Relaxed structures: Ta3V2C5

The outermost plane of Ta on both faces of a (100) film of Ta3V2C5 was replaced by Nb, Hf or W. The film has 20 atoms in its cell. They relaxed, at the in-plane lattice that an earlier step gave it.

A (100) film of Ta3V2C5, about 9 Å thick ({211} on the underlying cubic axes), relaxed in PBEsol:
20
Lattice="7.5077 0 0 0 3.0663 0 0 0 20.9481" pbc="T T F"
C 0.295 1.533 6.69
Ta 3.627 1.533 6.715
C 4.908 0 7.278
V 1.127 0 7.473
Ta 6.244 1.533 8.131
C 2.535 1.533 8.334
C 0.032 0 9.113
V 3.749 0 9.271
C 4.955 1.533 9.979
Ta 1.318 1.533 10.083
Ta 6.206 0 10.865
C 2.57 0 10.969
V 3.775 1.533 11.677
C 7.492 1.533 11.835
C 4.99 0 12.614
Ta 1.281 0 12.817
V 6.398 1.533 13.475
C 2.617 1.533 13.67
Ta 3.898 0 14.233
C 7.229 0 14.258

A (100) film of Ta3V2C5, about 9 Å thick ({211} on the underlying cubic axes), relaxed in r2SCAN:
20
Lattice="7.5077 0 0 0 3.0663 0 0 0 20.9481" pbc="T T F"
C 0.274 1.533 6.652
Ta 3.613 1.533 6.693
C 4.902 0 7.258
V 1.109 0 7.419
Ta 6.238 1.533 8.107
C 2.533 1.533 8.318
C 0.03 0 9.1
V 3.751 0 9.269
C 4.963 1.533 9.98
Ta 1.322 1.533 10.065
Ta 6.203 0 10.883
C 2.562 0 10.968
V 3.773 1.533 11.679
C 7.494 1.533 11.848
C 4.992 0 12.63
Ta 1.286 0 12.841
V 6.416 1.533 13.529
C 2.623 1.533 13.69
Ta 3.911 0 14.256
C 7.251 0 14.296

A (100) film of Ta3V2C5, about 9 Å thick ({211} on the underlying cubic axes), with Nb for the outermost Ta, relaxed in PBEsol:
20
Lattice="7.5077 0 0 0 3.0663 0 0 0 20.569" pbc="T T F"
C 0.299 1.533 6.51
Nb 3.639 1.533 6.52
C 4.912 0 7.099
V 1.127 0 7.302
Ta 6.243 1.533 7.944
C 2.535 1.533 8.135
C 0.03 0 8.93
V 3.748 0 9.067
C 4.948 1.533 9.792
Ta 1.323 1.533 9.896
Ta 6.202 0 10.673
C 2.576 0 10.777
V 3.776 1.533 11.502
C 7.495 1.533 11.639
C 4.989 0 12.434
Ta 1.282 0 12.625
V 6.397 1.533 13.267
C 2.613 1.533 13.47
Nb 3.886 0 14.049
C 7.226 0 14.059

A (100) film of Ta3V2C5, about 9 Å thick ({211} on the underlying cubic axes), with Nb for the outermost Ta, relaxed in r2SCAN:
20
Lattice="7.5077 0 0 0 3.0663 0 0 0 20.569" pbc="T T F"
C 0.279 1.533 6.473
Nb 3.624 1.533 6.492
C 4.907 0 7.077
V 1.109 0 7.252
Ta 6.237 1.533 7.918
C 2.533 1.533 8.118
C 0.027 0 8.917
V 3.75 0 9.064
C 4.956 1.533 9.792
Ta 1.327 1.533 9.88
Ta 6.198 0 10.689
C 2.569 0 10.777
V 3.774 1.533 11.505
C 7.497 1.533 11.652
C 4.992 0 12.451
Ta 1.287 0 12.651
V 6.416 1.533 13.317
C 2.617 1.533 13.492
Nb 3.901 0 14.077
C 7.246 0 14.096

A (100) film of Ta3V2C5, about 9 Å thick ({211} on the underlying cubic axes), with Hf for the outermost Ta, relaxed in PBEsol:
20
Lattice="7.5077 0 0 0 3.0663 0 0 0 20.569" pbc="T T F"
Hf 3.626 1.533 6.379
C 0.319 1.533 6.519
C 4.926 0 7.108
V 1.15 0 7.335
Ta 6.25 1.533 7.938
C 2.549 1.533 8.148
C 0.035 0 8.932
V 3.73 0 9.043
C 4.953 1.533 9.784
Ta 1.322 1.533 9.903
Ta 6.202 0 10.666
C 2.571 0 10.785
V 3.795 1.533 11.526
C 7.49 1.533 11.637
C 4.976 0 12.421
Ta 1.275 0 12.631
V 6.375 1.533 13.234
C 2.599 1.533 13.462
C 7.205 0 14.05
Hf 3.899 0 14.19

A (100) film of Ta3V2C5, about 9 Å thick ({211} on the underlying cubic axes), with Hf for the outermost Ta, relaxed in r2SCAN:
20
Lattice="7.5077 0 0 0 3.0663 0 0 0 20.569" pbc="T T F"
Hf 3.61 1.533 6.354
C 0.3 1.533 6.481
C 4.922 0 7.079
V 1.129 0 7.282
Ta 6.242 1.533 7.91
C 2.545 1.533 8.137
C 0.033 0 8.918
V 3.734 0 9.04
C 4.961 1.533 9.783
Ta 1.325 1.533 9.887
Ta 6.2 0 10.682
C 2.564 0 10.786
V 3.791 1.533 11.529
C 7.492 1.533 11.651
C 4.98 0 12.432
Ta 1.282 0 12.659
V 6.396 1.533 13.287
C 2.602 1.533 13.49
C 7.225 0 14.088
Hf 3.914 0 14.215

A (100) film of Ta3V2C5, about 9 Å thick ({211} on the underlying cubic axes), with W for the outermost Ta, relaxed in PBEsol:
20
Lattice="7.5077 0 0 0 3.0663 0 0 0 20.569" pbc="T T F"
C 0.276 1.533 6.498
W 3.645 1.533 6.598
C 4.887 0 7.089
V 1.115 0 7.254
Ta 6.227 1.533 7.945
C 2.545 1.533 8.131
C 0.021 0 8.923
V 3.765 0 9.089
C 4.946 1.533 9.801
Ta 1.324 1.533 9.881
Ta 6.201 0 10.688
C 2.578 0 10.768
V 3.759 1.533 11.48
C 7.504 1.533 11.646
C 4.979 0 12.438
Ta 1.297 0 12.624
V 6.41 1.533 13.315
C 2.638 1.533 13.48
W 3.879 0 13.972
C 7.248 0 14.071

A (100) film of Ta3V2C5, about 9 Å thick ({211} on the underlying cubic axes), with W for the outermost Ta, relaxed in r2SCAN:
20
Lattice="7.5077 0 0 0 3.0663 0 0 0 20.569" pbc="T T F"
C 0.249 1.533 6.456
W 3.628 1.533 6.575
C 4.877 0 7.074
V 1.094 0 7.193
Ta 6.222 1.533 7.919
C 2.541 1.533 8.111
C 0.017 0 8.91
V 3.772 0 9.087
C 4.954 1.533 9.803
Ta 1.329 1.533 9.863
Ta 6.196 0 10.706
C 2.571 0 10.766
V 3.753 1.533 11.482
C -0.001 1.533 11.659
C 4.983 0 12.458
Ta 1.303 0 12.65
V 6.431 1.533 13.376
C 2.647 1.533 13.495
W 3.897 0 13.994
C 7.275 0 14.113
